Relaxed structures: GaB2N2P

Hydrostatic pressure was applied to GaB2N2P. The atoms and the lattice relaxed at each pressure.

GaB2N2P (I-4m2), relaxed in r2SCAN (VASP):
{"group": "I-4m2", "cell": {"a": 2.99, "c": 12.938}, "sites": [["B", "4e", 0, 0, 0.3414], ["Ga", "2a", 0, 0, 0], ["N", "4f", 0, 0.5, 0.0935], ["P", "2d", 0, 0.5, 0.75]]}

GaB2N2P (I-4m2), relaxed in TM (VASP):
{"group": "I-4m2", "cell": {"a": 2.978, "c": 12.945}, "sites": [["B", "4e", 0, 0, 0.3416], ["Ga", "2a", 0, 0, 0], ["N", "4f", 0, 0.5, 0.0943], ["P", "2d", 0, 0.5, 0.75]]}

GaB2N2P (I-4m2), relaxed in MS2 (GPAW):
{"group": "I-4m2", "cell": {"a": 2.993, "c": 13.026}, "sites": [["B", "4e", 0, 0, 0.3403], ["Ga", "2a", 0, 0, 0], ["N", "4f", 0, 0.5, 0.096], ["P", "2d", 0, 0.5, 0.75]]}

GaB2N2P (I-4m2), at 3 GPa, relaxed in r2SCAN (VASP):
{"group": "I-4m2", "cell": {"a": 2.976, "c": 12.889}, "sites": [["B", "4e", 0, 0, 0.3416], ["Ga", "2a", 0, 0, 0], ["N", "4f", 0, 0.5, 0.0936], ["P", "2d", 0, 0.5, 0.75]]}

GaB2N2P (I-4m2), at 3 GPa, relaxed in PBEsol (VASP):
{"group": "I-4m2", "cell": {"a": 2.961, "c": 12.882}, "sites": [["B", "4e", 0, 0, 0.3424], ["Ga", "2a", 0, 0, 0], ["N", "4f", 0, 0.5, 0.0939], ["P", "2d", 0, 0.5, 0.75]]}

GaB2N2P (I-4m2), at 3 GPa, relaxed in TM (VASP):
{"group": "I-4m2", "cell": {"a": 2.964, "c": 12.898}, "sites": [["B", "4e", 0, 0, 0.3418], ["Ga", "2a", 0, 0, 0], ["N", "4f", 0, 0.5, 0.0944], ["P", "2d", 0, 0.5, 0.75]]}

GaB2N2P (I-4m2), at 6 GPa, relaxed in r2SCAN (VASP):
{"group": "I-4m2", "cell": {"a": 2.962, "c": 12.843}, "sites": [["B", "4e", 0, 0, 0.3417], ["Ga", "2a", 0, 0, 0], ["N", "4f", 0, 0.5, 0.0937], ["P", "2d", 0, 0.5, 0.75]]}

GaB2N2P (I-4m2), at 6 GPa, relaxed in PBEsol (VASP):
{"group": "I-4m2", "cell": {"a": 2.947, "c": 12.835}, "sites": [["B", "4e", 0, 0, 0.3426], ["Ga", "2a", 0, 0, 0], ["N", "4f", 0, 0.5, 0.094], ["P", "2d", 0, 0.5, 0.75]]}

GaB2N2P (I-4m2), at 6 GPa, relaxed in TM (VASP):
{"group": "I-4m2", "cell": {"a": 2.949, "c": 12.858}, "sites": [["B", "4e", 0, 0, 0.3419], ["Ga", "2a", 0, 0, 0], ["N", "4f", 0, 0.5, 0.0944], ["P", "2d", 0, 0.5, 0.75]]}

GaB2N2P (I-4m2), at 9 GPa, relaxed in r2SCAN (VASP):
{"group": "I-4m2", "cell": {"a": 2.949, "c": 12.799}, "sites": [["B", "4e", 0, 0, 0.3418], ["Ga", "2a", 0, 0, 0], ["N", "4f", 0, 0.5, 0.0938], ["P", "2d", 0, 0.5, 0.75]]}

GaB2N2P (I-4m2), at 9 GPa, relaxed in PBEsol (VASP):
{"group": "I-4m2", "cell": {"a": 2.934, "c": 12.792}, "sites": [["B", "4e", 0, 0, 0.3427], ["Ga", "2a", 0, 0, 0], ["N", "4f", 0, 0.5, 0.0941], ["P", "2d", 0, 0.5, 0.75]]}

GaB2N2P (I-4m2), at 9 GPa, relaxed in TM (VASP):
{"group": "I-4m2", "cell": {"a": 2.935, "c": 12.822}, "sites": [["B", "4e", 0, 0, 0.342], ["Ga", "2a", 0, 0, 0], ["N", "4f", 0, 0.5, 0.0946], ["P", "2d", 0, 0.5, 0.75]]}

GaB2N2P (I-4m2), at 9 GPa, relaxed in MS2 (GPAW):
{"group": "I-4m2", "cell": {"a": 2.951, "c": 12.898}, "sites": [["B", "4e", 0, 0, 0.3406], ["Ga", "2a", 0, 0, 0], ["N", "4f", 0, 0.5, 0.0964], ["P", "2d", 0, 0.5, 0.75]]}
